Relaxed structures: AgTaO3

One point defect at a time was put into AgTaO3: Ta-on-Ag antisite; Ag-on-Ta antisite; H interstitial. The perfect cell has 30 atoms. Its lattice was held, and the atoms relaxed.

AgTaO3 (R-3c), relaxed in PBE (VASP):
{"group": "R-3c", "cell": {"a": 5.565, "c": 13.932}, "sites": [["Ag", "6a", 0, 0, 0.25], ["O", "18e", 0, 0.4415, 0.25], ["Ta", "6b", 0, 0, 0]]}

A neutral Ta-on-Ag antisite in AgTaO3 (R-3c), 30-atom cell, relaxed in PBE (VASP):
{"group": "P321", "cell": {"a": 5.565, "c": 13.932}, "sites": [["Ag", "1a", 0, 0, 0], ["Ag", "2d", "1/3", "2/3", 0.3325], ["Ag", "2d", "1/3", "2/3", 0.7904], ["O", "3e", 0, 0.5402, 0], ["O", "3f", 0, 0.6258, 0.5], ["O", "6g", 0.0428, 0.2756, 0.6276], ["O", "6g", 0.1421, 0.3318, 0.1729], ["Ta", "1b", 0, 0, 0.5], ["Ta", "2c", 0, 0, 0.2523], ["Ta", "2d", "1/3", "2/3", 0.0827], ["Ta", "2d", "1/3", "2/3", 0.5912]]}

A neutral Ag-on-Ta antisite in AgTaO3 (R-3c), 30-atom cell, relaxed in PBE (VASP):
30
Lattice="2.7824 4.8192 0 2.7824 -4.8192 0 0 0 -13.9319" pbc="T T T"
O 3.007 -3.085 -12.871
O 3.94 -0.397 -12.798
Ag 2.744 1.668 -12.824
O 1.113 -0.958 -12.563
Ta 2.759 -1.515 -11.744
O 1.682 2.752 -10.657
O 1.798 -2.689 -10.38
O 2.592 0.08 -10.408
Ag 2.892 -4.615 -10.096
Ta 2.839 1.787 -9.517
O 3.433 3.571 -8.496
Ag 2.774 -1.584 -7.954
O 1.519 1.704 -8.045
O 3.836 0.603 -7.929
Ag 5.556 -0.008 -6.913
Ag 2.854 1.65 -6.439
O 1.694 -0.635 -5.852
O 4.294 -1.804 -5.563
O 4.752 1.337 -5.443
Ta 2.67 -1.695 -4.585
Ag 5.46 -0.107 -3.692
O 2.971 -0.078 -3.441
O 3.802 2.681 -3.436
O 3.776 -2.819 -3.186
Ta 2.674 1.527 -2.335
O 4.355 0.973 -1.259
Ag 2.733 -1.678 -1.155
O 1.611 0.416 -1.011
O 2.496 3.115 -1.015
Ta 5.516 -0.004 -0.066

A neutral H interstitial in AgTaO3 (R-3c), 30-atom cell, relaxed in PBE (VASP):
31
Lattice="2.7824 4.8192 0 2.7824 -4.8192 0 0 0 -13.9319" pbc="T T T"
Ta 2.782 -4.764 -13.882
O 3.139 -3.208 -12.753
O 1.239 -1.082 -12.813
O 4.041 -0.53 -12.73
Ag 2.792 1.611 -12.734
Ta 2.784 -1.601 -11.577
O 2.42 -0.011 -10.452
Ag 5.55 -0.017 -10.458
O 4.307 2.115 -10.488
O 4.307 -2.14 -10.399
Ta 2.787 1.571 -9.302
Ag 2.82 -1.648 -8.165
O 4.07 0.472 -8.187
O 1.279 1.042 -8.085
O 3.177 3.157 -8.115
Ta 2.793 4.74 -7.033
O 4.311 -1.113 -5.858
O 2.423 -3.269 -5.841
Ag 2.776 1.564 -5.835
O 1.563 -0.538 -5.742
Ta 2.778 -1.74 -4.756
Ag 0.256 -0.005 -3.582
O 1.351 2.095 -3.598
O 1.327 -2.201 -3.437
O 3.298 -0.125 -3.338
H 3.781 -0.626 -2.633
Ta 2.766 1.73 -2.247
O 1.492 0.573 -1.21
O 2.342 3.308 -1.232
O 4.242 1.121 -1.065
Ag 2.649 -1.619 -0.952
